Relaxed structures: SrBeSbH

In SrBeSbH, every Sr atom was replaced by Ca or Ba. Each began in the structure of SrBeSbH, and the atoms and the lattice relaxed within its symmetry.

SrBeSbH (P3m1), relaxed in AM05 (VASP):
{"group": "P3m1", "cell": {"a": 4.208, "c": 4.848}, "sites": [["Be", "1b", "1/3", "2/3", 0.4166], ["H", "1b", "1/3", "2/3", 0.1123], ["Sb", "1c", "2/3", "1/3", 0.5406], ["Sr", "1a", 0, 0, 0.0186]]}

CaBeSbH (P3m1), relaxed in AM05 (VASP):
{"group": "P3m1", "cell": {"a": 4.091, "c": 4.631}, "sites": [["Be", "1b", "1/3", "2/3", 0.4108], ["Ca", "1a", 0, 0, 0.0302], ["H", "1b", "1/3", "2/3", 0.0933], ["Sb", "1c", "2/3", "1/3", 0.5537]]}

BaBeSbH (P3m1), relaxed in AM05 (VASP):
{"group": "P3m1", "cell": {"a": 4.323, "c": 5.092}, "sites": [["Ba", "1a", 0, 0, 0.0087], ["Be", "1b", "1/3", "2/3", 0.4213], ["H", "1b", "1/3", "2/3", 0.1323], ["Sb", "1c", "2/3", "1/3", 0.5258]]}

BaBeSbH (P3m1), relaxed in r2SCAN+D4 (our DFT code):
{"group": "P3m1", "cell": {"a": 4.352, "c": 5.168}, "sites": [["Ba", "1a", 0, 0, 0.0067], ["Be", "1b", "1/3", "2/3", 0.418], ["H", "1b", "1/3", "2/3", 0.1373], ["Sb", "1c", "2/3", "1/3", 0.5261]]}

BaBeSbH (P3m1), held on the lattice of SrBeSbH, relaxed in r2SCAN (our DFT code):
{"group": "P3m1", "cell": {"a": 4.238, "c": 4.93}, "sites": [["Ba", "1a", 0, 0, 0.0063], ["Be", "1b", "1/3", "2/3", 0.4229], ["H", "1b", "1/3", "2/3", 0.1322], ["Sb", "1c", "2/3", "1/3", 0.5267]]}

BaBeSbH (P3m1), held on the lattice of SrBeSbH, relaxed in PBEsol (our DFT code):
{"group": "P3m1", "cell": {"a": 4.194, "c": 4.828}, "sites": [["Ba", "1a", 0, 0, 0.0073], ["Be", "1b", "1/3", "2/3", 0.4272], ["H", "1b", "1/3", "2/3", 0.127], ["Sb", "1c", "2/3", "1/3", 0.5265]]}

BaBeSbH (P3m1), held on the lattice of SrBeSbH, relaxed in AM05 (VASP):
{"group": "P3m1", "cell": {"a": 4.208, "c": 4.848}, "sites": [["Ba", "1a", 0, 0, 0.0078], ["Be", "1b", "1/3", "2/3", 0.4271], ["H", "1b", "1/3", "2/3", 0.1267], ["Sb", "1c", "2/3", "1/3", 0.5266]]}
